Relaxed structures: LiBaB3S6

In LiBaB3S6, a fraction x of the Ba atoms was replaced by Sr. Every composition used one cell of 22 atoms with 2 of these sites, and the atoms and the lattice relaxed.

LiBaB3S6 (Cc), relaxed in PBE+D3 (CP2K):
{"group": "Cc", "cell": {"a": 15.169, "b": 8.912, "c": 8.117, "beta": 118.09}, "sites": [["B", "4a", 0.0178, 0.003, 0.0476], ["B", "4a", 0.2986, 0.4566, 0.4493], ["B", "4a", 0.4316, 0.1835, 0.49], ["Ba", "4a", 0.2597, 0.1283, 0.0298], ["Li", "4a", 0.1, 0.3935, 0.5561], ["S", "4a", 0.0447, 0.204, 0.0733], ["S", "4a", 0.1221, 0.1152, 0.5889], ["S", "4a", 0.1817, 0.4638, 0.9062], ["S", "4a", 0.3098, 0.2516, 0.4554], ["S", "4a", 0.3965, 0.4134, 0.9716], ["S", "4a", 0.43, 0.0092, 0.9284]]}

Li2BaSrB6S12 (P1), relaxed in PBE+D3 (CP2K):
22
Lattice="-8.7875 -0.0291 -0.011 -4.2752 7.5753 -0.1121 3.3519 -1.833 -6.9945" pbc="T T T"
B -3.103 0.049 -6.97
S -8.868 4.313 -6.986
B -7.077 4.583 -6.797
S -1.962 -1.367 -6.731
S -2.363 1.627 -6.566
S -6.089 3.127 -6.491
S 0.892 0.711 -4.256
S -3.869 5.273 -4.124
Li -6.438 2.671 -3.977
B 1.585 -0.912 -3.909
Ba -2.173 0.031 -3.706
S -9.729 6.559 -3.528
B -3.178 3.747 -3.419
B -9.119 4.869 -3.22
S -1.403 3.413 -3.1
S -4.235 2.391 -2.933
S -7.371 4.68 -2.925
S -1.852 -0.013 -0.544
S -8.193 1.771 -0.49
Li -7.159 5.26 -0.42
B -0.075 0.113 -0.314
Sr -2.745 2.894 -0.237

LiSrB3S6 (Cc), relaxed in PBE (Quantum ESPRESSO):
{"group": "Cc", "cell": {"a": 15.048, "b": 8.783, "c": 8.128, "beta": 116.82}, "sites": [["B", "4a", 0.022, 0.0048, 0.0599], ["B", "4a", 0.2996, 0.4649, 0.452], ["B", "4a", 0.4247, 0.1836, 0.4678], ["Li", "4a", 0.1, 0.3965, 0.5652], ["S", "4a", 0.0407, 0.2098, 0.0609], ["S", "4a", 0.1301, 0.1093, 0.6073], ["S", "4a", 0.186, 0.4471, 0.9183], ["S", "4a", 0.3017, 0.2584, 0.4191], ["S", "4a", 0.4055, 0.4081, 0.0119], ["S", "4a", 0.422, 0.0131, 0.9091], ["Sr", "4a", 0.2603, 0.1162, 0.0249]]}

LiSrB3S6 (Cc), relaxed in PBE+D3 (CP2K):
{"group": "Cc", "cell": {"a": 14.987, "b": 8.778, "c": 7.769, "beta": 117.66}, "sites": [["B", "4a", 0.0214, 0.009, 0.0558], ["B", "4a", 0.2997, 0.4607, 0.4532], ["B", "4a", 0.4272, 0.179, 0.4811], ["Li", "4a", 0.0971, 0.3878, 0.5501], ["S", "4a", 0.0436, 0.2137, 0.0707], ["S", "4a", 0.1286, 0.1056, 0.594], ["S", "4a", 0.1846, 0.4515, 0.9151], ["S", "4a", 0.3044, 0.2527, 0.4402], ["S", "4a", 0.4034, 0.4111, 0.9959], ["S", "4a", 0.4223, 0.0171, 0.9145], ["Sr", "4a", 0.2602, 0.1258, 0.0259]]}
